Relaxed structures: Zr4O7Te

In Zr4O7Te, every Zr atom was replaced by Ti, Sn or Hf. Each began in the structure of Zr4O7Te, and the atoms and the lattice relaxed within its symmetry.

Sn4O7Te (Pmm2), held on the lattice of Zr4O7Te, relaxed in PBEsol:
{"group": "Pmm2", "cell": {"a": 3.494, "b": 3.769, "c": 12.813}, "sites": [["O", "1b", 0, 0.5, 0.4475], ["O", "1b", 0, 0.5, 0.6569], ["O", "1b", 0, 0.5, 0.8678], ["O", "1c", 0.5, 0, 0.0158], ["O", "1c", 0.5, 0, 0.3989], ["O", "1c", 0.5, 0, 0.6034], ["O", "1c", 0.5, 0, 0.8084], ["Sn", "1a", 0, 0, 0.5256], ["Sn", "1a", 0, 0, 0.9342], ["Sn", "1d", 0.5, 0.5, 0.3327], ["Sn", "1d", 0.5, 0.5, 0.739], ["Te", "1b", 0, 0.5, 0.1697]]}
